Relaxed structures: SnGe3Si6

In SnGe3Si6, one Si atom in 30 (next to 2 Ge and 2 Si) was replaced by B, Ga or In. All runs used one cell of 50 atoms, in which the atoms and the lattice relaxed.

SnGe3Si6 (I-4m2), relaxed in r2SCAN+rVV10:
{"group": "I-4m2", "cell": {"a": 3.954, "c": 28.127}, "sites": [["Ge", "2c", 0, 0.5, 0.25], ["Ge", "4f", 0, 0.5, 0.6524], ["Si", "4e", 0, 0, 0.1033], ["Si", "4e", 0, 0, 0.2988], ["Si", "4f", 0, 0.5, 0.0569], ["Sn", "2b", 0, 0, 0.5]]}

SnGe3Si6 (I-4m2), relaxed in HSE06:
{"group": "I-4m2", "cell": {"a": 3.967, "c": 28.168}, "sites": [["Ge", "2c", 0, 0.5, 0.25], ["Ge", "4f", 0, 0.5, 0.6522], ["Si", "4e", 0, 0, 0.103], ["Si", "4e", 0, 0, 0.2989], ["Si", "4f", 0, 0.5, 0.0567], ["Sn", "2b", 0, 0, 0.5]]}

B substituting for Si (next to 2 Ge and 2 Si) in SnGe3Si6 (I-4m2), 1 in 30, relaxed in r2SCAN:
50
Lattice="-3.9415 -7.8665 0 7.883 -3.9332 0 1.9707 -5.8998 14.0451" pbc="T T T"
Si -0.021 -9.846 1.575
Si 3.963 -9.82 1.575
Si 0.001 -5.904 1.586
Si 3.941 -5.9 1.552
Si -0.001 -1.962 1.586
Si 3.948 -11.793 2.889
Si -0.007 -7.874 2.889
Si 3.934 -7.858 2.887
Si 0 -3.933 2.893
Si 3.949 -3.942 2.887
Ge 1.973 -11.799 4.284
Ge -1.971 -7.866 4.286
Ge 1.968 -7.867 4.284
Ge 5.911 -7.867 4.283
Ge 1.972 -3.933 4.283
Si -1.978 -9.829 5.667
Si 1.971 -9.833 5.664
Si 5.92 -9.837 5.667
Si 1.979 -5.895 5.668
Si 5.904 -5.905 5.668
Ge -0.006 -9.835 7.04
Ge 3.947 -9.831 7.04
Ge 3.927 -13.751 7.052
Ge 0.014 -5.915 7.052
Ge 3.941 -5.9 7.071
Si 0.037 -11.785 8.446
Si 3.905 -11.78 8.444
Si 0.036 -7.886 8.444
Si 3.905 -7.881 8.446
Si 7.883 -7.866 8.409
Ge -1.965 -11.824 9.771
Ge 5.912 -11.8 9.762
Ge 5.906 -7.842 9.771
Ge 1.973 -11.602 9.9
Ge 1.969 -8.064 9.9
Si 1.988 -13.706 11.141
B 1.971 -9.833 11.142
Si 1.954 -5.961 11.141
Si 5.995 -13.775 11.159
Si 5.83 -9.825 11.159
Si 0.232 -9.835 12.276
Si 3.709 -9.831 12.276
Si 0 -13.766 12.441
Si 3.985 -13.76 12.434
Si 7.84 -9.839 12.434
Sn 3.941 -15.733 14.043
Sn 7.899 -11.858 13.992
Sn 0.022 -11.744 13.993
Sn 3.925 -11.741 13.992
Sn 3.92 -7.922 13.993

B substituting for Si (next to 2 Ge and 2 Si) in SnGe3Si6 (I-4m2), 1 in 30, relaxed in PBEsol:
50
Lattice="-3.9341 -7.8493 0 7.8682 -3.9247 0 1.967 -5.887 14.0201" pbc="T T T"
Sn 1.967 -9.812 -0.001
Si 3.934 -5.887 1.545
Si -0.023 -9.826 1.57
Si 3.957 -9.797 1.57
Si 0.001 -5.892 1.58
Si -0.001 -1.957 1.58
Si 3.942 -11.766 2.881
Si -0.007 -7.857 2.881
Si 3.926 -7.84 2.879
Si 0 -3.925 2.884
Si 3.942 -3.934 2.879
Ge 1.97 -11.773 4.274
Ge 1.964 -7.85 4.274
Ge -1.967 -7.849 4.276
Ge 5.9 -7.85 4.272
Ge 1.968 -3.924 4.272
Si -1.976 -9.808 5.656
Si 1.967 -9.812 5.655
Si 5.91 -9.815 5.656
Si 1.976 -5.881 5.657
Si 5.892 -5.893 5.657
Ge 3.919 -13.72 7.041
Ge -0.007 -9.814 7.03
Ge 3.941 -9.809 7.03
Ge 0.015 -5.903 7.041
Ge 3.934 -5.887 7.061
Si 0.04 -11.759 8.436
Si 3.894 -11.754 8.434
Si 0.04 -7.869 8.434
Si 3.894 -7.864 8.436
Si 7.868 -7.849 8.396
Ge 5.901 -11.774 9.747
Ge -1.961 -11.8 9.758
Ge 5.895 -7.823 9.758
Ge 1.969 -11.568 9.892
Ge 1.965 -8.056 9.892
Si 1.985 -13.672 11.123
Si 5.989 -13.745 11.145
B 1.967 -9.812 11.12
Si 5.814 -9.803 11.145
Si 1.949 -5.952 11.123
Si 0.241 -9.814 12.247
Si 3.693 -9.81 12.247
Si 0 -13.736 12.42
Si 3.98 -13.73 12.412
Si 7.822 -9.818 12.412
Sn 7.885 -11.837 13.964
Sn 0.022 -11.713 13.964
Sn 3.917 -11.711 13.964
Sn 3.912 -7.91 13.964

B substituting for Si (next to 2 Ge and 2 Si) in SnGe3Si6 (I-4m2), 1 in 30, relaxed in r2SCAN+rVV10:
50
Lattice="-3.9319 -7.8469 0 7.8637 -3.9234 0 1.9659 -5.8851 14.0128" pbc="T T T"
Sn 1.966 -9.809 -0.001
Si 3.932 -5.885 1.549
Si -0.022 -9.822 1.572
Si 3.953 -9.795 1.572
Si 0.001 -5.89 1.582
Si -0.001 -1.957 1.582
Si 3.939 -11.763 2.883
Si -0.007 -7.854 2.883
Si 3.924 -7.838 2.882
Si 0 -3.923 2.887
Si 3.939 -3.932 2.882
Ge 1.969 -11.77 4.275
Ge -1.966 -7.847 4.277
Ge 1.963 -7.847 4.275
Ge 5.897 -7.847 4.274
Ge 1.967 -3.923 4.274
Si -1.974 -9.805 5.654
Si 1.966 -9.809 5.652
Si 5.906 -9.812 5.654
Si 1.974 -5.88 5.655
Si 5.89 -5.89 5.655
Ge 3.917 -13.717 7.036
Ge -0.006 -9.811 7.025
Ge 3.938 -9.807 7.025
Ge 0.014 -5.9 7.036
Ge 3.932 -5.885 7.055
Si 0.037 -11.756 8.427
Si 3.895 -11.751 8.425
Si 0.037 -7.866 8.425
Si 3.894 -7.861 8.427
Si 7.864 -7.847 8.39
Ge -1.96 -11.795 9.749
Ge 5.898 -11.77 9.739
Ge 5.892 -7.822 9.749
Ge 1.968 -11.572 9.878
Ge 1.964 -8.045 9.878
Si 1.983 -13.671 11.114
Si 5.981 -13.741 11.134
B 1.966 -9.809 11.114
Si 5.814 -9.8 11.134
Si 1.948 -5.947 11.114
Si 0.233 -9.811 12.246
Si 3.698 -9.807 12.246
Si 0 -13.732 12.412
Si 3.976 -13.726 12.405
Si 7.82 -9.815 12.405
Sn 7.88 -11.83 13.96
Sn 0.021 -11.714 13.96
Sn 3.916 -11.711 13.96
Sn 3.911 -7.903 13.96

B substituting for Si (next to 2 Ge and 2 Si) in SnGe3Si6 (I-4m2), 1 in 30, relaxed in HSE06:
50
Lattice="-3.9423 -7.8517 0 7.8914 -3.9293 0 1.9746 -5.8905 14.0565" pbc="T T T"
Sn 1.976 -9.817 0.004
Si 3.947 -5.891 1.549
Si -0.017 -9.83 1.572
Si 3.969 -9.804 1.572
Si 0.003 -5.894 1.584
Si 0 -1.96 1.584
Si 3.956 -11.773 2.892
Si -0.004 -7.861 2.892
Si 3.941 -7.846 2.889
Si 0.001 -3.927 2.897
Si 3.953 -3.937 2.889
Ge 1.978 -11.78 4.282
Ge -1.97 -7.852 4.283
Ge 1.973 -7.854 4.282
Ge 5.919 -7.855 4.282
Ge 1.975 -3.927 4.282
Si -1.977 -9.812 5.672
Si 1.976 -9.817 5.669
Si 5.929 -9.823 5.672
Si 1.984 -5.885 5.674
Si 5.911 -5.897 5.674
Ge -0.003 -9.818 7.043
Ge 3.955 -9.816 7.043
Ge 3.935 -13.728 7.054
Ge 0.017 -5.906 7.054
Ge 3.947 -5.891 7.075
Si 7.893 -7.856 8.417
Si 0.043 -11.764 8.456
Si 3.911 -11.761 8.454
Si 0.041 -7.873 8.454
Si 3.909 -7.87 8.456
Ge -1.962 -11.803 9.777
Ge 5.922 -11.782 9.767
Ge 5.914 -7.831 9.777
Ge 1.979 -11.577 9.91
Ge 1.973 -8.057 9.91
Si 6.007 -13.753 11.173
Si 1.995 -13.683 11.152
B 1.976 -9.817 11.159
Si 5.836 -9.811 11.173
Si 1.956 -5.952 11.152
Si 0.238 -9.819 12.283
Si 3.714 -9.816 12.283
Si 0.005 -13.743 12.447
Si 3.994 -13.738 12.44
Si 7.849 -9.826 12.44
Sn 7.912 -11.841 14.011
Sn 0.026 -11.724 14.012
Sn 3.932 -11.722 14.011
Sn 3.926 -7.91 14.012

Ga substituting for Si (next to 2 Ge and 2 Si) in SnGe3Si6 (I-4m2), 1 in 30, relaxed in r2SCAN:
50
Lattice="-3.9724 -7.9183 0 7.9448 -3.9591 0 1.9862 -5.9387 14.1244" pbc="T T T"
Sn -2.004 -5.932 0.002
Sn 2.003 -5.931 0.007
Sn 5.942 -5.947 0.007
Sn 2.004 -1.986 0.002
Si 0.005 -9.89 1.618
Si 3.967 -9.906 1.618
Si -0.002 -5.935 1.597
Si 3.972 -5.939 1.629
Si 0.002 -1.984 1.597
Si 3.969 -11.886 2.918
Si 0.004 -7.91 2.918
Si 3.974 -7.922 2.925
Si 0 -3.959 2.914
Si 3.971 -3.955 2.925
Ge 1.987 -11.877 4.308
Ge -1.986 -7.918 4.304
Ge 1.985 -7.918 4.308
Ge 5.96 -7.918 4.306
Ge 1.985 -3.959 4.306
Si -1.979 -9.9 5.683
Si 1.986 -9.898 5.688
Si 5.951 -9.895 5.683
Si 1.983 -5.94 5.682
Si 5.962 -5.937 5.682
Ge 3.972 -5.939 7.048
Ge 3.981 -13.859 7.055
Ge 0.002 -9.897 7.069
Ge 3.97 -9.899 7.069
Ge -0.009 -5.937 7.055
Si 0.009 -11.889 8.439
Si 3.964 -11.89 8.444
Si 0.008 -7.906 8.444
Si 3.963 -7.907 8.439
Si 7.945 -7.918 8.444
Ge -1.981 -11.861 9.817
Ge 1.984 -11.888 9.807
Ge 5.959 -11.877 9.815
Ge 1.988 -7.908 9.807
Ge 5.954 -7.934 9.817
Si 1.973 -13.863 11.189
Si 5.933 -13.849 11.226
Ga 1.986 -9.898 11.229
Si 5.984 -9.906 11.226
Si 2 -5.933 11.189
Si 0 -13.857 12.505
Si 3.943 -13.851 12.505
Si -0.04 -9.896 12.517
Si 4.013 -9.899 12.517
Si 7.974 -9.904 12.505
Sn 3.972 -15.836 14.123

Ga substituting for Si (next to 2 Ge and 2 Si) in SnGe3Si6 (I-4m2), 1 in 30, relaxed in PBEsol:
50
Lattice="-3.9658 -7.9023 0 7.9314 -3.951 0 1.9828 -5.9267 14.1016" pbc="T T T"
Sn -2.002 -5.92 0.002
Sn 2.001 -5.918 0.008
Sn 5.93 -5.935 0.008
Sn 2.002 -1.982 0.002
Si 0.006 -9.87 1.614
Si 3.96 -9.886 1.614
Si -0.002 -5.922 1.592
Si 3.966 -5.927 1.627
Si 0.002 -1.98 1.592
Si 3.962 -11.863 2.91
Si 0.004 -7.892 2.91
Si 3.967 -7.907 2.919
Si 0 -3.951 2.906
Si 3.964 -3.947 2.919
Ge 1.984 -11.853 4.299
Ge -1.983 -7.902 4.294
Ge 1.981 -7.903 4.299
Ge 5.951 -7.902 4.297
Ge 1.981 -3.951 4.297
Si -1.975 -9.88 5.672
Si 1.983 -9.878 5.679
Si 5.941 -9.875 5.672
Si 1.979 -5.929 5.672
Si 5.952 -5.925 5.672
Ge 3.975 -13.831 7.043
Ge -0.01 -5.925 7.043
Ge 3.966 -5.927 7.036
Ge 0.002 -9.876 7.058
Ge 3.963 -9.879 7.058
Si 0.009 -11.865 8.426
Si 3.957 -11.866 8.431
Si 0.008 -7.889 8.431
Si 3.957 -7.89 8.426
Si 7.931 -7.902 8.432
Ge 1.981 -11.861 9.794
Ge 5.948 -11.853 9.801
Ge -1.978 -11.835 9.803
Ge 1.985 -7.894 9.794
Ge 5.944 -7.92 9.803
Si 1.967 -13.835 11.172
Si 5.921 -13.82 11.211
Ga 1.983 -9.878 11.214
Si 5.976 -9.887 11.211
Si 1.998 -5.92 11.172
Si 0 -13.829 12.486
Si 3.933 -13.822 12.485
Si -0.041 -9.876 12.496
Si 4.006 -9.879 12.496
Si 7.964 -9.885 12.485
Sn 3.966 -15.804 14.099

Ga substituting for Si (next to 2 Ge and 2 Si) in SnGe3Si6 (I-4m2), 1 in 30, relaxed in r2SCAN+rVV10:
50
Lattice="-3.9625 -7.8982 0 7.9248 -3.949 0 1.9812 -5.9236 14.0909" pbc="T T T"
Sn -1.999 -5.917 0.002
Sn 1.998 -5.915 0.007
Sn 5.927 -5.932 0.007
Sn 1.999 -1.981 0.002
Si 0.005 -9.865 1.614
Si 3.957 -9.881 1.614
Si -0.002 -5.919 1.594
Si 3.962 -5.924 1.626
Si 0.002 -1.979 1.594
Si 3.959 -11.856 2.912
Si 0.004 -7.889 2.912
Si 3.964 -7.902 2.919
Si 0 -3.949 2.908
Si 3.961 -3.945 2.919
Ge 1.982 -11.847 4.299
Ge -1.981 -7.898 4.295
Ge 1.98 -7.898 4.299
Ge 5.945 -7.898 4.297
Ge 1.979 -3.949 4.297
Si -1.974 -9.875 5.67
Si 1.981 -9.873 5.675
Si 5.936 -9.87 5.67
Si 1.978 -5.925 5.669
Si 5.947 -5.922 5.669
Ge 3.971 -13.823 7.038
Ge -0.009 -5.922 7.038
Ge 3.962 -5.924 7.032
Ge 0.002 -9.872 7.052
Ge 3.96 -9.874 7.052
Si 0.009 -11.858 8.419
Si 3.954 -11.859 8.424
Si 0.008 -7.886 8.424
Si 3.953 -7.887 8.419
Si 7.925 -7.898 8.424
Ge 1.979 -11.856 9.783
Ge -1.977 -11.831 9.793
Ge 5.944 -11.847 9.791
Ge 1.983 -7.889 9.783
Ge 5.939 -7.915 9.793
Si 1.967 -13.827 11.161
Si 5.918 -13.814 11.198
Ga 1.981 -9.873 11.201
Si 5.969 -9.881 11.198
Si 1.995 -5.918 11.161
Si 0 -13.822 12.474
Si 3.932 -13.815 12.474
Si -0.04 -9.871 12.486
Si 4.002 -9.874 12.486
Si 7.955 -9.879 12.474
Sn 3.962 -15.796 14.089

Ga substituting for Si (next to 2 Ge and 2 Si) in SnGe3Si6 (I-4m2), 1 in 30, relaxed in HSE06:
50
Lattice="-3.9751 -7.9113 0 7.9543 -3.9577 0 1.9896 -5.9345 14.134" pbc="T T T"
Sn 1.99 -9.89 0.003
Sn -2.007 -5.929 0.011
Sn 2.009 -5.926 0.016
Sn 5.947 -5.943 0.016
Sn 2.009 -1.983 0.011
Si 0.009 -9.881 1.617
Si 3.972 -9.9 1.617
Si 0 -5.93 1.594
Si 3.978 -5.935 1.631
Si 0.001 -1.982 1.594
Si 3.975 -11.878 2.919
Si 0.006 -7.903 2.919
Si 3.979 -7.917 2.928
Si 0.001 -3.956 2.914
Si 3.977 -3.952 2.928
Ge 1.992 -11.868 4.307
Ge -1.987 -7.912 4.302
Ge 1.988 -7.913 4.307
Ge 5.969 -7.913 4.303
Ge 1.987 -3.956 4.303
Si -1.979 -9.892 5.685
Si 1.99 -9.891 5.693
Si 5.96 -9.889 5.685
Si 1.985 -5.936 5.685
Si 5.971 -5.933 5.685
Ge 3.978 -5.935 7.047
Ge 3.99 -13.85 7.056
Ge 0.004 -9.889 7.07
Ge 3.977 -9.892 7.07
Ge -0.009 -5.931 7.056
Si 0.009 -11.881 8.444
Si 3.973 -11.882 8.448
Si 0.008 -7.899 8.448
Si 3.972 -7.9 8.444
Si 7.955 -7.914 8.451
Ge -1.982 -11.852 9.823
Ge 1.989 -11.882 9.805
Ge 5.968 -11.869 9.822
Ge 1.992 -7.899 9.805
Ge 5.962 -7.928 9.823
Si 1.977 -13.85 11.203
Si 5.939 -13.84 11.238
Ga 1.99 -9.89 11.244
Si 5.996 -9.898 11.238
Si 2.004 -5.931 11.203
Si 0.003 -13.846 12.513
Si 3.949 -13.84 12.515
Si -0.046 -9.89 12.53
Si 4.027 -9.891 12.53
Si 7.986 -9.899 12.515

In substituting for Si (next to 2 Ge and 2 Si) in SnGe3Si6 (I-4m2), 1 in 30, relaxed in r2SCAN:
50
Lattice="-3.9862 -7.941 0 7.9725 -3.9705 0 1.9931 -5.9557 14.1597" pbc="T T T"
Sn -2.028 -5.97 0.024
Sn 2.025 -5.971 0.031
Sn 5.947 -5.941 0.031
Sn 2.028 -1.971 0.024
Si 0.016 -9.908 1.636
Si 3.97 -9.944 1.636
Si -0.002 -5.947 1.601
Si 0.002 -1.994 1.601
Si 3.986 -5.956 1.663
Si 3.978 -11.927 2.93
Si 3.992 -7.95 2.941
Si 0.009 -7.925 2.93
Si 0 -3.97 2.922
Si 3.98 -3.961 2.941
Ge 1.994 -11.912 4.319
Ge -1.993 -7.941 4.312
Ge 1.993 -7.941 4.319
Ge 5.983 -7.941 4.316
Ge 1.99 -3.97 4.316
Si -1.98 -9.931 5.69
Si 1.993 -9.926 5.698
Si 5.966 -9.921 5.69
Si 1.985 -5.96 5.688
Si 5.988 -5.951 5.688
Ge 3.986 -5.956 7.039
Ge 4.005 -13.905 7.057
Ge 0.006 -9.924 7.081
Ge 3.98 -9.928 7.081
Ge -0.019 -5.947 7.057
Si -0.003 -11.933 8.437
Si 3.99 -11.936 8.445
Si -0.003 -7.916 8.445
Si 3.989 -7.919 8.437
Si 7.972 -7.941 8.46
Ge 1.989 -12.019 9.761
Ge -1.989 -11.878 9.838
Ge 5.979 -11.911 9.839
Ge 5.975 -7.974 9.838
Ge 1.997 -7.834 9.761
Si 1.966 -13.93 11.212
Si 2.02 -5.922 11.212
Si 5.91 -13.881 11.253
In 1.993 -9.926 11.283
Si 6.049 -9.942 11.253
Si 0 -13.897 12.533
Si 3.927 -13.89 12.535
Si 8.032 -9.933 12.535
Si -0.169 -9.922 12.63
Si 4.155 -9.93 12.63
Sn 3.986 -15.882 14.156

In substituting for Si (next to 2 Ge and 2 Si) in SnGe3Si6 (I-4m2), 1 in 30, relaxed in PBEsol:
50
Lattice="-3.979 -7.9237 0 7.958 -3.9618 0 1.9895 -5.9428 14.1355" pbc="T T T"
Sn -2.026 -5.957 0.024
Sn 2.023 -5.958 0.032
Sn 5.935 -5.927 0.032
Sn 2.026 -1.967 0.024
Si 0.018 -9.886 1.632
Si 3.961 -9.923 1.632
Si -0.002 -5.934 1.595
Si 0.002 -1.99 1.595
Si 3.979 -5.943 1.662
Si 3.97 -11.903 2.922
Si 0.009 -7.906 2.922
Si 3.985 -7.934 2.935
Si 0 -3.962 2.914
Si 3.973 -3.951 2.935
Ge 1.99 -11.886 4.309
Ge -1.99 -7.924 4.301
Ge 1.989 -7.923 4.309
Ge 5.972 -7.924 4.307
Ge 1.986 -3.962 4.307
Si -1.976 -9.909 5.678
Si 1.989 -9.905 5.687
Si 5.955 -9.9 5.678
Si 1.98 -5.948 5.678
Si 5.978 -5.938 5.678
Ge 3.999 -13.875 7.045
Ge -0.02 -5.934 7.045
Ge 3.979 -5.943 7.027
Ge 0.006 -9.903 7.069
Ge 3.973 -9.907 7.069
Si -0.004 -11.908 8.424
Si 3.983 -11.91 8.431
Si -0.004 -7.899 8.431
Si 3.983 -7.902 8.424
Si 7.958 -7.924 8.448
Ge 1.985 -11.989 9.748
Ge 1.993 -7.82 9.748
Ge -1.985 -11.851 9.823
Ge 5.968 -11.886 9.823
Ge 5.964 -7.959 9.823
Si 1.96 -13.9 11.194
Si 5.896 -13.85 11.236
Si 6.041 -9.921 11.236
Si 2.019 -5.909 11.194
In 1.989 -9.905 11.269
Si 0 -13.866 12.513
Si 3.916 -13.859 12.514
Si 8.021 -9.912 12.514
Si -0.168 -9.9 12.607
Si 4.147 -9.909 12.607
Sn 3.979 -15.847 14.13

In substituting for Si (next to 2 Ge and 2 Si) in SnGe3Si6 (I-4m2), 1 in 30, relaxed in r2SCAN+rVV10:
50
Lattice="-3.9765 -7.9225 0 7.9517 -3.9606 0 1.9876 -5.9416 14.1225" pbc="T T T"
Sn -2.023 -5.956 0.023
Sn 2.019 -5.957 0.031
Sn 5.932 -5.926 0.031
Sn 2.022 -1.966 0.023
Si 0.016 -9.885 1.632
Si 3.959 -9.921 1.632
Si -0.003 -5.933 1.597
Si 0.002 -1.989 1.597
Si 3.976 -5.941 1.66
Si 3.966 -11.9 2.922
Si 0.008 -7.906 2.922
Si 3.982 -7.932 2.935
Si 0 -3.961 2.915
Si 3.97 -3.951 2.935
Ge 1.988 -11.884 4.308
Ge -1.989 -7.922 4.301
Ge 1.987 -7.922 4.308
Ge 5.967 -7.922 4.306
Ge 1.984 -3.961 4.306
Si -1.975 -9.907 5.675
Si 1.987 -9.903 5.683
Si 5.95 -9.898 5.675
Si 1.979 -5.946 5.674
Si 5.972 -5.937 5.674
Ge 3.994 -13.872 7.039
Ge -0.02 -5.934 7.039
Ge 3.976 -5.941 7.021
Ge 0.006 -9.901 7.062
Ge 3.969 -9.905 7.062
Si -0.004 -11.905 8.415
Si 3.979 -11.907 8.422
Si -0.004 -7.899 8.422
Si 3.979 -7.901 8.415
Si 7.951 -7.922 8.438
Ge 1.983 -11.99 9.735
Ge 1.991 -7.815 9.735
Ge 5.963 -11.883 9.812
Ge -1.984 -11.849 9.812
Ge 5.959 -7.956 9.812
Si 1.959 -13.898 11.181
Si 5.893 -13.848 11.221
Si 6.034 -9.918 11.221
Si 2.015 -5.908 11.181
In 1.987 -9.903 11.255
Si -0.001 -13.864 12.499
Si 3.915 -13.857 12.501
Si 8.012 -9.909 12.501
Si -0.17 -9.899 12.597
Si 4.145 -9.906 12.597
Sn 3.975 -15.844 14.118

In substituting for Si (next to 2 Ge and 2 Si) in SnGe3Si6 (I-4m2), 1 in 30, relaxed in HSE06:
50
Lattice="-3.9888 -7.9343 0 7.9796 -3.9682 0 1.9954 -5.9513 14.1654" pbc="T T T"
Sn 1.996 -9.919 0.001
Sn -2.031 -5.966 0.032
Sn 2.031 -5.964 0.038
Sn 5.95 -5.939 0.038
Sn 2.032 -1.969 0.032
Si 0.019 -9.9 1.634
Si 3.973 -9.937 1.634
Si -0.001 -5.943 1.597
Si 0.001 -1.991 1.597
Si 3.99 -5.951 1.664
Si 3.982 -11.919 2.93
Si 0.01 -7.919 2.93
Si 3.995 -7.945 2.943
Si 0 -3.967 2.92
Si 3.985 -3.958 2.943
Ge 1.997 -11.902 4.317
Ge -1.994 -7.935 4.308
Ge 1.994 -7.935 4.317
Ge 5.989 -7.936 4.312
Ge 1.992 -3.967 4.312
Si -1.981 -9.923 5.69
Si 1.996 -9.919 5.701
Si 5.973 -9.914 5.69
Si 1.986 -5.956 5.69
Si 5.995 -5.947 5.69
Ge 3.99 -5.951 7.036
Ge 4.011 -13.896 7.057
Ge 0.006 -9.917 7.08
Ge 3.986 -9.92 7.08
Ge -0.019 -5.941 7.057
Si -0.005 -11.926 8.44
Si 3.997 -11.927 8.447
Si -0.006 -7.911 8.447
Si 3.996 -7.912 8.44
Si 7.98 -7.936 8.465
Ge 1.992 -12.008 9.758
Ge -1.99 -11.872 9.843
Ge 5.986 -11.903 9.845
Ge 5.982 -7.965 9.843
Ge 1.999 -7.829 9.758
Si 1.97 -13.913 11.225
Si 2.022 -5.924 11.225
Si 5.915 -13.873 11.262
In 1.996 -9.919 11.294
Si 6.056 -9.932 11.262
Si 0.001 -13.886 12.541
Si 3.933 -13.878 12.543
Si 8.038 -9.927 12.543
Si -0.168 -9.916 12.636
Si 4.16 -9.921 12.636
